Relaxed structures: Y2Cu2Ga

Films of Y2Cu2Ga with (100) faces were cut to different thicknesses. Each has the bulk's composition, and bare surfaces. Indices refer to the conventional cell of the ordered crystal (Immm). The in-plane lattice was held at the bulk's, and all atoms relaxed.

Y2Cu2Ga (Immm), relaxed in PBEsol:
{"group": "Immm", "cell": {"a": 4.122, "b": 5.437, "c": 8.481}, "sites": [["Cu", "4g", 0, 0.2686, 0], ["Ga", "2b", 0, 0.5, 0.5], ["Y", "4i", 0, 0, 0.3004]]}

The (100) surface of Y2Cu2Ga (Immm), 4.1 Å film, relaxed in r2SCAN:
10
Lattice="5.4516 0 0 0 8.5745 0 0 0 15.0579" pbc="T T F"
Y 2.726 1.809 6.443
Y 2.726 6.765 6.443
Ga 0 0 6.5
Cu 1.173 4.287 6.67
Cu 4.279 4.287 6.67
Cu 1.553 0 8.388
Cu 3.899 0 8.388
Y 0 2.478 8.615
Ga 2.726 4.287 8.558
Y 0 6.096 8.615

The (100) surface of Y2Cu2Ga (Immm), 4.1 Å film, relaxed in PBEsol:
10
Lattice="5.4369 0 0 0 8.4809 0 0 0 15.0579" pbc="T T F"
Ga 0 0 6.514
Y 2.718 1.778 6.487
Y 2.718 6.703 6.487
Cu 1.177 4.24 6.646
Cu 4.26 4.24 6.646
Cu 1.541 0 8.412
Cu 3.896 0 8.412
Ga 2.718 4.24 8.544
Y 0 2.463 8.571
Y 0 6.018 8.571

The (100) surface of Y2Cu2Ga (Immm), 6.2 Å film, relaxed in r2SCAN:
15
Lattice="5.4516 0 0 0 8.5745 0 0 0 17.1158" pbc="T T F"
Ga 0 0 6.527
Y 2.726 1.774 6.505
Cu 1.211 4.287 6.537
Cu 4.241 4.287 6.537
Y 2.726 6.8 6.505
Cu 1.53 0 8.558
Cu 3.922 0 8.558
Y 0 2.516 8.558
Ga 2.726 4.287 8.558
Y 0 6.058 8.558
Ga 0 0 10.589
Y 2.726 1.774 10.61
Cu 1.211 4.287 10.579
Cu 4.241 4.287 10.579
Y 2.726 6.8 10.61

The (100) surface of Y2Cu2Ga (Immm), 6.2 Å film, relaxed in PBEsol:
15
Lattice="5.4369 0 0 0 8.4809 0 0 0 17.1158" pbc="T T F"
Ga 0 0 6.536
Cu 1.208 4.24 6.544
Cu 4.229 4.24 6.544
Y 2.718 1.76 6.552
Y 2.718 6.721 6.552
Cu 1.517 0 8.558
Cu 3.92 0 8.558
Y 0 2.496 8.558
Ga 2.718 4.24 8.558
Y 0 5.985 8.558
Ga 0 0 10.579
Y 2.718 1.76 10.564
Cu 1.208 4.24 10.572
Cu 4.229 4.24 10.572
Y 2.718 6.721 10.564

The (100) surface of Y2Cu2Ga (Immm), 8.2 Å film, relaxed in r2SCAN:
20
Lattice="5.4516 0 0 0 8.5745 0 0 0 19.1737" pbc="T T F"
Ga 0 0 6.452
Y 2.726 1.771 6.486
Y 2.726 6.803 6.486
Cu 1.207 4.287 6.587
Cu 4.245 4.287 6.587
Cu 1.485 0 8.457
Cu 3.967 0 8.457
Ga 2.726 4.287 8.584
Y 0 2.558 8.651
Y 0 6.016 8.651
Y 2.726 1.729 10.522
Y 2.726 6.845 10.522
Ga 0 0 10.59
Cu 1.241 4.287 10.716
Cu 4.21 4.287 10.716
Cu 1.519 0 12.587
Cu 3.932 0 12.587
Y 0 2.516 12.688
Ga 2.726 4.287 12.722
Y 0 6.059 12.688

The (100) surface of Y2Cu2Ga (Immm), 8.2 Å film, relaxed in PBEsol:
20
Lattice="5.4369 0 0 0 8.4809 0 0 0 19.1737" pbc="T T F"
Ga 0 0 6.481
Y 2.718 1.751 6.537
Y 2.718 6.729 6.537
Cu 1.205 4.24 6.61
Cu 4.232 4.24 6.61
Cu 1.482 0 8.481
Cu 3.955 0 8.481
Ga 2.718 4.24 8.593
Y 0 2.528 8.652
Y 0 5.952 8.652
Y 2.718 1.712 10.522
Y 2.718 6.769 10.522
Ga 0 0 10.581
Cu 1.237 4.24 10.693
Cu 4.2 4.24 10.693
Cu 1.513 0 12.564
Cu 3.924 0 12.564
Y 0 2.489 12.637
Y 0 5.992 12.637
Ga 2.718 4.24 12.692
